Relaxed structures: Cu2CdSnTe4

In Cu2CdSnTe4, one Cu atom in 8 was replaced by Mg or Ag. All runs used one cell of 32 atoms, in which the atoms and the lattice relaxed.

Cu2CdSnTe4 (I-42m), relaxed in LDA (SIESTA):
{"group": "I-42m", "cell": {"a": 6.199, "c": 12.194}, "sites": [["Cd", "2a", 0, 0, 0], ["Cu", "4d", 0, 0.5, 0.25], ["Sn", "2b", 0, 0, 0.5], ["Te", "8i", 0.2498, 0.2498, 0.1426]]}

Mg substituting for Cu in Cu2CdSnTe4 (I-42m), 1 in 8, relaxed in r2SCAN (VASP):
{"group": "I-4", "cell": {"a": 8.923, "c": 24.952}, "sites": [["Cd", "8g", 0.2428, 0.7513, 0.6278], ["Cu", "2b", 0, 0, 0.5], ["Cu", "2c", 0, 0.5, 0.25], ["Cu", "2d", 0, 0.5, 0.75], ["Cu", "4e", 0, 0, 0.2495], ["Cu", "4f", 0, 0.5, 0.5028], ["Mg", "2a", 0, 0, 0], ["Sn", "8g", 0.2434, 0.2499, 0.6267], ["Te", "8g", 0.0003, 0.7496, 0.8033], ["Te", "8g", 0.0009, 0.735, 0.0589], ["Te", "8g", 0.0014, 0.7512, 0.5539], ["Te", "8g", 0.002, 0.7509, 0.3025]]}

Mg substituting for Cu in Cu2CdSnTe4 (I-42m), 1 in 8, relaxed in PBEsol (VASP):
{"group": "I-4", "cell": {"a": 8.853, "c": 24.713}, "sites": [["Cd", "8g", 0.2429, 0.7516, 0.6276], ["Cu", "2b", 0, 0, 0.5], ["Cu", "2c", 0, 0.5, 0.25], ["Cu", "2d", 0, 0.5, 0.75], ["Cu", "4e", 0, 0, 0.249], ["Cu", "4f", 0, 0.5, 0.5032], ["Mg", "2a", 0, 0, 0], ["Sn", "8g", 0.243, 0.2496, 0.627], ["Te", "8g", 0.0003, 0.7512, 0.3016], ["Te", "8g", 0.0014, 0.2507, 0.8027], ["Te", "8g", 0.0016, 0.7327, 0.0588], ["Te", "8g", 0.0023, 0.7516, 0.5533]]}

Mg substituting for Cu in Cu2CdSnTe4 (I-42m), 1 in 8, relaxed in LDA (SIESTA):
{"group": "I-4", "cell": {"a": 8.837, "c": 24.593}, "sites": [["Cd", "8g", 0.2436, 0.7517, 0.6275], ["Cu", "2b", 0, 0, 0.5], ["Cu", "2c", 0, 0.5, 0.25], ["Cu", "2d", 0, 0.5, 0.75], ["Cu", "4e", 0, 0, 0.2489], ["Cu", "4f", 0, 0.5, 0.5035], ["Mg", "2a", 0, 0, 0], ["Sn", "8g", 0.2425, 0.2495, 0.6271], ["Te", "8g", 0.0012, 0.2487, 0.3018], ["Te", "8g", 0.0021, 0.7332, 0.0589], ["Te", "8g", 0.0027, 0.2507, 0.803], ["Te", "8g", 0.0039, 0.7519, 0.5536]]}

Ag substituting for Cu in Cu2CdSnTe4 (I-42m), 1 in 8, relaxed in r2SCAN (VASP):
{"group": "I-4", "cell": {"a": 8.896, "c": 24.825}, "sites": [["Ag", "2a", 0, 0, 0], ["Cd", "8g", 0.2465, 0.7523, 0.6264], ["Cu", "2b", 0, 0, 0.5], ["Cu", "2c", 0, 0.5, 0.25], ["Cu", "2d", 0, 0.5, 0.75], ["Cu", "4e", 0, 0, 0.2478], ["Cu", "4f", 0, 0.5, 0.5012], ["Sn", "8g", 0.2473, 0.2474, 0.6261], ["Te", "8g", 0.0026, 0.2632, 0.0584], ["Te", "8g", 0.0028, 0.2495, 0.5542], ["Te", "8g", 0.0031, 0.7525, 0.3023], ["Te", "8g", 0.0031, 0.7486, 0.8046]]}

Ag substituting for Cu in Cu2CdSnTe4 (I-42m), 1 in 8, relaxed in PBEsol (VASP):
{"group": "I-4", "cell": {"a": 8.821, "c": 24.596}, "sites": [["Ag", "2a", 0, 0, 0], ["Cd", "8g", 0.2463, 0.7525, 0.6265], ["Cu", "2b", 0, 0, 0.5], ["Cu", "2c", 0, 0.5, 0.25], ["Cu", "2d", 0, 0.5, 0.75], ["Cu", "4e", 0, 0, 0.2478], ["Cu", "4f", 0, 0.5, 0.5012], ["Sn", "8g", 0.2474, 0.2476, 0.626], ["Te", "8g", 0.0006, 0.2626, 0.0576], ["Te", "8g", 0.0011, 0.2494, 0.5534], ["Te", "8g", 0.0013, 0.7486, 0.8039], ["Te", "8g", 0.0017, 0.7523, 0.3017]]}

Ag substituting for Cu in Cu2CdSnTe4 (I-42m), 1 in 8, relaxed in LDA (SIESTA):
{"group": "I-4", "cell": {"a": 8.808, "c": 24.477}, "sites": [["Ag", "2a", 0, 0, 0], ["Cd", "8g", 0.2463, 0.7528, 0.6265], ["Cu", "2b", 0, 0, 0.5], ["Cu", "2c", 0, 0.5, 0.25], ["Cu", "2d", 0, 0.5, 0.75], ["Cu", "4e", 0, 0, 0.2476], ["Cu", "4f", 0, 0.5, 0.5016], ["Sn", "8g", 0.2475, 0.7524, 0.374], ["Te", "8g", 0, 0.7508, 0.5538], ["Te", "8g", 0.0001, 0.7485, 0.8042], ["Te", "8g", 0.0006, 0.7524, 0.3018], ["Te", "8g", 0.0008, 0.7374, 0.0577]]}
